Relaxed structures: WIr2Rh

One point defect at a time was put into WIr2Rh: W vacancy (site 1 of 2); W vacancy (site 2 of 2); Rh-on-W antisite (site 2 of 2). The perfect cell has 32 atoms. Its lattice was held, and the atoms relaxed.

A neutral W vacancy (site 1 of 2) in WIr2Rh (Amm2), 32-atom cell, relaxed in r2SCAN:
{"group": "Cmm2", "cell": {"a": 8.763, "b": 10.975, "c": 9.521}, "sites": [["Ir", "2a", 0, 0, 0.4978], ["Ir", "2b", 0, 0.5, 0.4997], ["Ir", "4c", 0.25, 0.25, 0.667], ["Ir", "4d", 0.2465, 0.5, 0.1649], ["Ir", "4e", 0, 0.2488, 0.9983], ["Ir", "8f", 0.2475, 0.375, 0.9148], ["Ir", "8f", 0.2491, 0.3756, 0.4146], ["Rh", "4e", 0, 0.1247, 0.7511], ["Rh", "4e", 0, 0.1247, 0.2484], ["Rh", "4e", 0, 0.3745, 0.7489], ["Rh", "4e", 0, 0.3754, 0.2506], ["W", "2b", 0, 0.5, 0.9996], ["W", "4c", 0.25, 0.25, 0.1623], ["W", "4d", 0.248, 0, 0.6689], ["W", "4e", 0, 0.2471, 0.4997]]}

A neutral W vacancy (site 1 of 2) in WIr2Rh (Amm2), 32-atom cell, relaxed in PBEsol:
{"group": "Cmm2", "cell": {"a": 8.732, "b": 10.936, "c": 9.484}, "sites": [["Ir", "2a", 0, 0, 0.4977], ["Ir", "2b", 0, 0.5, 0.4996], ["Ir", "4c", 0.25, 0.25, 0.6673], ["Ir", "4d", 0.2471, 0.5, 0.1649], ["Ir", "4e", 0, 0.2486, 0.9982], ["Ir", "8f", 0.2478, 0.3751, 0.9149], ["Ir", "8f", 0.2492, 0.3757, 0.4145], ["Rh", "4e", 0, 0.1247, 0.7509], ["Rh", "4e", 0, 0.1248, 0.2483], ["Rh", "4e", 0, 0.3744, 0.749], ["Rh", "4e", 0, 0.3755, 0.2504], ["W", "2b", 0, 0.5, 0.9995], ["W", "4c", 0.25, 0.25, 0.1627], ["W", "4d", 0.2482, 0, 0.6688], ["W", "4e", 0, 0.2473, 0.4997]]}

A neutral W vacancy (site 2 of 2) in WIr2Rh (Amm2), 32-atom cell, relaxed in r2SCAN:
{"group": "Cmm2", "cell": {"a": 8.763, "b": 10.975, "c": 9.521}, "sites": [["Ir", "2a", 0, 0, 0.1654], ["Ir", "2b", 0, 0.5, 0.1679], ["Ir", "4c", 0.25, 0.25, 0.998], ["Ir", "4d", 0.2477, 0, 0.4993], ["Ir", "4e", 0, 0.1241, 0.4138], ["Ir", "4e", 0, 0.1252, 0.9144], ["Ir", "4e", 0, 0.2499, 0.6674], ["Ir", "4e", 0, 0.3743, 0.9151], ["Ir", "4e", 0, 0.3761, 0.4151], ["Rh", "8f", 0.2487, 0.1251, 0.249], ["Rh", "8f", 0.2496, 0.1246, 0.7492], ["W", "2a", 0, 0, 0.6658], ["W", "4c", 0.25, 0.25, 0.5029], ["W", "4d", 0.2479, 0.5, 0.9971], ["W", "4e", 0, 0.2536, 0.1658]]}

A neutral W vacancy (site 2 of 2) in WIr2Rh (Amm2), 32-atom cell, relaxed in PBEsol:
{"group": "Cmm2", "cell": {"a": 8.732, "b": 10.936, "c": 9.484}, "sites": [["Ir", "2a", 0, 0, 0.1657], ["Ir", "2b", 0, 0.5, 0.1679], ["Ir", "4c", 0.25, 0.25, 0.9978], ["Ir", "4d", 0.2481, 0, 0.4994], ["Ir", "4e", 0, 0.1239, 0.4139], ["Ir", "4e", 0, 0.1253, 0.9144], ["Ir", "4e", 0, 0.2503, 0.6675], ["Ir", "4e", 0, 0.3744, 0.9148], ["Ir", "4e", 0, 0.3761, 0.4153], ["Rh", "8f", 0.2488, 0.125, 0.2491], ["Rh", "8f", 0.2496, 0.1246, 0.749], ["W", "2a", 0, 0, 0.666], ["W", "4c", 0.25, 0.25, 0.5026], ["W", "4d", 0.2481, 0.5, 0.9972], ["W", "4e", 0, 0.2534, 0.1659]]}

A neutral Rh-on-W antisite (site 2 of 2) in WIr2Rh (Amm2), 32-atom cell, relaxed in r2SCAN:
{"group": "Cmm2", "cell": {"a": 8.763, "b": 10.975, "c": 9.521}, "sites": [["Ir", "2a", 0, 0, 0.1653], ["Ir", "2b", 0, 0.5, 0.1671], ["Ir", "4c", 0.25, 0.25, 0.9984], ["Ir", "4d", 0.2489, 0, 0.5006], ["Ir", "4e", 0, 0.1233, 0.4143], ["Ir", "4e", 0, 0.1251, 0.9149], ["Ir", "4e", 0, 0.2494, 0.6663], ["Ir", "4e", 0, 0.373, 0.9165], ["Ir", "4e", 0, 0.3741, 0.4119], ["Rh", "2b", 0, 0.5, 0.6657], ["Rh", "8f", 0.2479, 0.1239, 0.7496], ["Rh", "8f", 0.2487, 0.1249, 0.249], ["W", "2a", 0, 0, 0.6652], ["W", "4c", 0.25, 0.25, 0.5002], ["W", "4d", 0.249, 0.5, 0], ["W", "4e", 0, 0.2522, 0.1657]]}

A neutral Rh-on-W antisite (site 2 of 2) in WIr2Rh (Amm2), 32-atom cell, relaxed in PBEsol:
{"group": "Cmm2", "cell": {"a": 8.732, "b": 10.936, "c": 9.484}, "sites": [["Ir", "2a", 0, 0, 0.1656], ["Ir", "2b", 0, 0.5, 0.1671], ["Ir", "4c", 0.25, 0.25, 0.9983], ["Ir", "4d", 0.2491, 0, 0.5003], ["Ir", "4e", 0, 0.1234, 0.4144], ["Ir", "4e", 0, 0.1251, 0.9148], ["Ir", "4e", 0, 0.2496, 0.6665], ["Ir", "4e", 0, 0.3732, 0.9161], ["Ir", "4e", 0, 0.3744, 0.4123], ["Rh", "2b", 0, 0.5, 0.6657], ["Rh", "8f", 0.248, 0.1241, 0.7495], ["Rh", "8f", 0.2488, 0.1249, 0.249], ["W", "2a", 0, 0, 0.6654], ["W", "4c", 0.25, 0.25, 0.5001], ["W", "4d", 0.2491, 0.5, 0.9998], ["W", "4e", 0, 0.252, 0.1658]]}
